Relaxed structures: Pd

Films of Pd with (110) faces were cut to different thicknesses. Each has the bulk's composition, and bare surfaces. The in-plane lattice was held at the bulk's, and all atoms relaxed.

The (110) surface of Pd (Fm-3m), 11.0 Å film, relaxed in PBEsol:
8
Lattice="2.7396 0 0 0 3.8743 0 0 0 22.5843" pbc="T T F"
Pd 1.37 1.937 6.585
Pd 0 0 7.827
Pd 1.37 1.937 9.246
Pd 0 0 10.609
Pd 1.37 1.937 11.975
Pd 0 0 13.338
Pd 1.37 1.937 14.757
Pd 0 0 15.999

The (110) surface of Pd (Fm-3m), 16.4 Å film, relaxed in PBEsol:
12
Lattice="2.7396 0 0 0 3.8743 0 0 0 28.061" pbc="T T F"
Pd 1.37 1.937 6.578
Pd 0 0 7.823
Pd 1.37 1.937 9.246
Pd 0 0 10.606
Pd 1.37 1.937 11.977
Pd 0 0 13.347
Pd 1.37 1.937 14.714
Pd 0 0 16.084
Pd 1.37 1.937 17.455
Pd 0 0 18.815
Pd 1.37 1.937 20.238
Pd 0 0 21.483

The (110) surface of Pd (Fm-3m), 21.9 Å film, relaxed in PBEsol:
16
Lattice="2.7396 0 0 0 3.8743 0 0 0 33.5378" pbc="T T F"
Pd 1.37 1.937 6.576
Pd 0 0 7.82
Pd 1.37 1.937 9.242
Pd 0 0 10.605
Pd 1.37 1.937 11.973
Pd 0 0 13.345
Pd 1.37 1.937 14.713
Pd 0 0 16.083
Pd 1.37 1.937 17.455
Pd 0 0 18.825
Pd 1.37 1.937 20.193
Pd 0 0 21.565
Pd 1.37 1.937 22.933
Pd 0 0 24.296
Pd 1.37 1.937 25.717
Pd 0 0 26.962
